Relaxed structures: Sr2CaTi2O7

In Sr2CaTi2O7, every Ti atom was replaced by Zr or Hf. Each began in the structure of Sr2CaTi2O7, and the atoms and the lattice relaxed within its symmetry.

Sr2CaZr2O7 (I4mm), held on the lattice of Sr2CaTi2O7, relaxed in PBE (VASP):
{"group": "I4mm", "cell": {"a": 3.921, "c": 20.154}, "sites": [["Ca", "2a", 0, 0, 0.6852], ["O", "2a", 0, 0, 0.2022], ["O", "2a", 0, 0, 0.7939], ["O", "2a", 0, 0, 0.9995], ["O", "4b", 0, 0.5, 0.1018], ["O", "4b", 0, 0.5, 0.4036], ["Sr", "2a", 0, 0, 0.3117], ["Sr", "2a", 0, 0, 0.4994], ["Zr", "2a", 0, 0, 0.1013], ["Zr", "2a", 0, 0, 0.8961]]}
